Crystal record: Mg2ZnCdHg2Te6 (Pmm2)

This crystal was built from MgCdHgTe3 (Imm2; itself made from CdTe by substitution) by making a 1 + 1 superlattice of Cd and Zn (010) planes ({100} on the underlying tetragonal axes).

VASP relaxed the cell in r2SCAN, with PBE PAW potentials (Mg, Zn, Cd, Te, Hg), a 450 eV cutoff, Gaussian smearing of 0.02 eV. That geometry also served for the hybrid PBE0@PBE (GPAW). A copy was also relaxed with PBEsol (VASP).

Computing times, on virtual CPUs of a shared Intel Xeon server
Method | k-points | One run
r2SCAN (VASP) | 5×5×1 | not given
r2SCAN (GPAW) | 5×5×1 | 15 min on 8 CPUs
PBEsol (VASP) | 5×5×1 | not given
PBE0@PBE (GPAW) | 3×3×1 | 1.8 min on 4 CPUs
One run is the wall time to compute the 12-atom cell from scratch, at fixed geometry with those k-points, plus any analysis of its bands, orbitals and charges, which differs between methods.

Spin-orbit coupling is left out of the properties listed below, though the crystal holds Hg and Te.

Property | r2SCAN | PBE0@PBE | PBEsol
Band gap (eV) | 1.06 | 2.07 | 0.62
Formation energy (eV/atom) | −0.589 | n/a | −0.434
Volume per atom (Å³) | 33.67 | n/a | 32.97
Harmonic-mean electron mass (m_e) | 0.098 | n/a | 0.062

In r2SCAN the gap is direct in this ordered cell; the valence edge is mainly Te p; the conduction edge is mainly Te s and Hg s.

At 0 K, the machine-learned potential PET-OMAD-S finds no imaginary vibration in a supercell of 48 atoms.

{"space_group": "Pmm2 (No. 25)", "abc_angstrom": [4.567, 4.575, 19.335], "angles": [90, 90, 90], "sites": [["Mg", "1a", 0, 0, 0.6711], ["Mg", "1d", 0.5, 0.5, 0.1585], ["Zn", "1a", 0, 0, 0.0005], ["Cd", "1d", 0.5, 0.5, 0.5015], ["Te", "1c", 0.5, 0, 0.2407], ["Te", "1b", 0, 0.5, 0.7532], ["Te", "1c", 0.5, 0, 0.5882], ["Te", "1b", 0, 0.5, 0.0747], ["Te", "1c", 0.5, 0, 0.9274], ["Te", "1b", 0, 0.5, 0.4151], ["Hg", "1a", 0, 0, 0.3284], ["Hg", "1d", 0.5, 0.5, 0.8408]]}